Computed properties of TiPtPd2 (P4/mmm)

TiPtPd2 was built from HfPtPd2 (P4/mmm) by replacing Hf by Ti.

How was it computed?
Structure relaxed by r2SCAN in our DFT code. Relaxed separately: the hybrid HSE06 (our DFT code).

Computing times, on virtual CPUs of a shared AMD EPYC server
Method | k-points | One run
r2SCAN (our DFT code) | 9×9×9 | 25 s on 1 CPU
SCAN (VASP) | 9×9×9 | not given
mBEEF (VASP) | 9×9×9 | not given
HSE06 (our DFT code) | 7×7×7 | 38 s on 2 CPUs
HSEsol+SOC (our DFT code) | 7×7×7 | 78 s on 8 CPUs
PBEsol+DMFT (w2dynamics) | 14×14×14 | not given
One run is the wall time to compute the 4-atom cell from scratch, at fixed geometry with those k-points, plus any analysis of its bands, orbitals and charges, which differs between methods. DMFT's k-points and times are for primitive cells, which can have fewer atoms, and one run covers its bands and all the iterations of its loop.

The plasma energy is the unscreened one, from the bands' slopes on the Fermi surface, which was sampled on a fine grid of its own, and not on the k-mesh. It is not the plasmon's energy, which is shifted by transitions between bands. Among metals that have been measured, Drude fits to optical data mostly come within 10% of such values for simple and noble metals. They are up to about 40% lower for transition metals and their compounds, and lower still for strongly correlated ones. The mean over directions is a root mean square. Spin-orbit coupling can matter with Pt: in tests on metals with 5d elements, it lowered the plasma energy by 5% typically and 17% at most. The resistivity is only the part that phonons cause in a perfect, ordered crystal, by the Boltzmann equation with harmonic phonons and no thermal expansion. In tests, half of 74 compounds measured 1.1 to 2 times r2SCAN's value, or 1.2 to 2.1 times PBEsol's, in part from their defects. A quarter measured more, carbides often several times as much, and a few about a third less than was computed. Spin-orbit coupling is left out, and can matter with Pt: in tests with Ta, W, Re, Ir and Pt, leaving it out put the resistivity 4 to 36% low. The mean over directions is the inverse of the mean conductivity, and is near a polycrystal's value. HSE06 tends to make a metal's bands too wide and its moments too large, so a GGA is often nearer to measurement.

Where are the atoms?
data_TiPtPd2
_symmetry_space_group_name_H-M 'P4/mmm'
_symmetry_Int_Tables_number 123
_cell_length_a 3.874
_cell_length_b 3.874
_cell_length_c 3.956
_cell_angle_alpha 90
_cell_angle_beta 90
_cell_angle_gamma 90
loop_
_atom_site_label
_atom_site_fract_x
_atom_site_fract_y
_atom_site_fract_z
Pd1 0 0.5 0.5
Ti1 0 0 0
Pt1 0.5 0.5 0

What is known of its stability?
At 0 K, r2SCAN finds no imaginary vibration in a supercell of 108 atoms.

What does the calculation predict?
Property | r2SCAN | HSE06
Formation energy (eV/atom) | −0.771 | −0.868
Volume per atom (Å³) | 14.84 | 14.74
Resistivity from phonons at 300 K (mean over directions), in μΩ cm | 11.2 | n/a
Drude plasma energy (mean over directions), in eV | 2.68 | n/a

It has no band gap in r2SCAN, and the states at the Fermi level are mainly Ti d. It has none in HSE06 or HSEsol+SOC either. Dynamical mean-field theory (PBEsol+DMFT in w2dynamics; U = 5.1 eV and J = 0.7 eV on Pd d; U = 3.7 eV and J = 0.57 eV on Ti d) describes the paramagnet at 600 K. Such results depend on U and J. The paramagnet is a Fermi liquid. It has a mass enhancement of 1.2 and no large unscreened d moment.